Computed properties of CrGeN2 (P63/mmc)

This crystal was modelled from CoCN2 (P63/mmc) by replacing C by Ge, then replacing Co by Fe, then replacing Fe by Cr.

Method
r2SCAN: meta-GGA DFT (our DFT code), gave the structure
HSE06: hybrid DFT (our DFT code), relaxed for itself
PBEsol: plane-wave DFT (our DFT code), relaxed for itself
PET-OMat-S: machine-learned potential, relaxed for itself

Computing times, on virtual CPUs of a shared AMD EPYC server
Method | k-points | One run
r2SCAN (our DFT code) | 15×15×3 | 27 s on 1 CPU
PBEsol (our DFT code) | 15×15×3 | 17 s on 1 CPU
OFR2 (VASP) | 15×15×3 | not given
SCAN (VASP) | 15×15×3 | not given
HSE06 (our DFT code) | 14×14×3 | 34 s on 6 CPUs
PET-OMat-S | n/a | under 1 s on 1 CPU
PBEsol+DMFT (w2dynamics) | 22×22×4 | not given
One run is the wall time to compute the 8-atom cell from scratch, at fixed geometry with those k-points, plus any analysis of its bands, orbitals and charges, which differs between methods. DMFT's k-points and times are for primitive cells, which can have fewer atoms, and one run covers its bands and all the iterations of its loop.

The properties listed below are for a state with no moment on Cr. HSE06 tends to make a metal's bands too wide and its moments too large, so a GGA is often nearer to measurement. The density of states is a broadened average over interpolated bands, and can be 20% or more from the value at the Fermi level itself.

Structure
The crystal is hexagonal, P63/mmc (No. 194), with a = 2.768 Å, c = 12.183 Å. Its sites are Ge 2c (1/3, 2/3, 1/4); N 4f (1/3, 2/3, 0.0916); Cr 2a (0, 0, 0).

Stability
At 0 K, r2SCAN finds it unstable, with imaginary vibration at the zone centre (down to 344i cm⁻¹).

Properties
Property | Method and value
Formation energy (eV/atom) | r2SCAN gives 0.007, HSE06 gives 0.405, PBEsol gives −0.153, PET-OMat-S gives −0.049
Volume per atom (Å³) | r2SCAN gives 10.10, HSE06 gives 9.82, PBEsol gives 9.98, PET-OMat-S gives 10.34
Bulk modulus (GPa) | PBEsol gives 209, PET-OMat-S gives 178
Density of states at E_F (states/eV per atom) | r2SCAN gives 0.35, HSE06 gives 0.19, PBEsol gives 0.33
Shear modulus (GPa) | PBEsol gives 140, PET-OMat-S gives 126
Debye temperature from elasticity (K) | PBEsol gives 719, PET-OMat-S gives 684

It has no band gap in r2SCAN, and the states at the Fermi level are mainly Cr d and N p. It has none in HSE06 either. Local-orbital LDA in the program CP2K disagrees on the formation energy, giving −0.418 eV/atom. Dynamical mean-field theory (PBEsol+DMFT in w2dynamics; U = 5.7 eV and J = 0.7 eV on Cr d; a static U of 6 eV on N p) describes the paramagnet at 600 K. Such results depend on U and J, and some true Mott insulators stay metals. The paramagnet is a Fermi liquid. It has a mass enhancement of 1.4 and no large unscreened d moment.